Computed properties of Co4NiSi10 (R-3m)

The starting structure is that of CoSi2 (Fm-3m), with 1/5 of the Co replaced by Ni in one ordered arrangement.

Structure relaxed by PBE in the program VASP. Relaxed separately: the machine-learned potential PET-OMat-S.

Computing times, on virtual CPUs of a shared server
Method | k-points | One run
PBE (VASP) | 10×10×10 | 3.6 min on 8 CPUs
PET-OMat-S | n/a | under 1 s on 1 CPU
One run is the wall time to compute the 15-atom cell from scratch, at fixed geometry with those k-points, plus any analysis of its bands, orbitals and charges, which differs between methods.

The density of states is a broadened average over interpolated bands, and can be 20% or more from the value at the Fermi level itself. The properties listed below are for a state with no moment on Co or Ni.

The crystal is trigonal (R-3m). Its primitive cell in fractional coordinates:
a, b, c = 3.793, 3.793, 15.666 Å; α, β, γ = 96.95°, 90°, 120°
Si 0.9488 0.8976 0.8464
Si 0.6492 0.2983 0.9475
Si 0.5499 0.0997 0.6496
Si 0.2495 0.499 0.7485
Si 0.1501 0.3002 0.4502
Si 0.8499 0.6998 0.5498
Si 0.7505 0.501 0.2515
Si 0.4501 0.9003 0.3504
Si 0.3508 0.7017 0.0525
Si 0.0512 0.1024 0.1536
Co 0.6001 0.2002 0.8004
Co 0.2 0.3999 0.5999
Co 0.8 0.6001 0.4001
Co 0.3999 0.7998 0.1996
Ni 0 0 0

At 0 K, PET-OMat-S finds no imaginary vibration in a supercell of 60 atoms.

Method | Formation energy (eV/atom) | Volume per atom (Å³) | Bulk modulus (GPa) | Density of states within 0.4 eV of E_F (states/eV per atom)
PBE | −0.461 | 12.88 | n/a | 0.29
PET-OMat-S | −0.440 | 12.86 | 168 | n/a

It has no band gap in PBE, and the states at the Fermi level are mainly Co d and Si p.